Crystal record: Y3AsS (P21/m)

This crystal was built from Sc3AsSe (P21/m) by replacing Se by S, then replacing Sc by Y.

The geometry is from r2SCAN (our DFT code, 500 eV cutoff) under symmetry constraints. Values from the hybrid HSE06 (our DFT code), PBEsol (our DFT code) and the machine-learned potential PET-MAD-S 1.6 follow a separate relaxation.

Computing times, on virtual CPUs of a shared AMD EPYC server
Method | k-points | One run
r2SCAN (our DFT code) | 5×9×4 | 96 s on 1 CPU
r2SCAN (VASP) | 5×9×4 | not given
PBEsol (our DFT code) | 5×9×4 | 58 s on 1 CPU
r2SCAN+SOC (our DFT code) | 5×9×4 | 74 s on 4 CPUs
OFR2 (VASP) | 5×9×4 | not given
HSE06 (our DFT code) | 5×9×4 | 66 s on 8 CPUs
PET-MAD-S 1.6 | n/a | under 1 s on 1 CPU
One run is the wall time to compute the 10-atom cell from scratch, at fixed geometry with those k-points, plus any analysis of its bands, orbitals and charges, which differs between methods.

The formation energy's elemental references include the S8 molecule. HSE06 tends to make a metal's bands too wide and its moments too large, so a GGA is often nearer to measurement. The density of states is a broadened average over interpolated bands, and can be 20% or more from the value at the Fermi level itself.

The crystal is monoclinic (P21/m). Its primitive cell in extended XYZ format, in Å:
10
Lattice="7.8792 0 -0.4526 0 3.9141 0 -1.0847 0 8.2614" pbc="T T T"
Y 0.454 2.936 2.993
Y 6.34 0.979 4.815
Y 4.242 2.936 2.403
Y 2.552 0.979 5.405
Y 5.296 2.936 7.774
Y 1.498 0.979 0.034
As 0.468 2.936 5.954
As 6.327 0.979 1.855
S 4.452 2.936 5.132
S 2.343 0.979 2.676

Property | r2SCAN | HSE06 | PBEsol | PET-MAD-S 1.6
Formation energy (eV/atom) | −1.593 | −1.568 | −1.464 | −1.586
Volume per atom (Å³) | 25.29 | 25.19 | 23.99 | 25.16
Bulk modulus (GPa) | n/a | n/a | n/a | 68
Density of states at E_F (states/eV per atom) | 0.61 | 0.45 | 0.72 | n/a

It has no band gap in r2SCAN, and the states at the Fermi level are mainly Y d. It has none in HSE06 either.

At 0 K, PET-MAD-S 1.6 finds no imaginary vibration in a supercell of 20 atoms.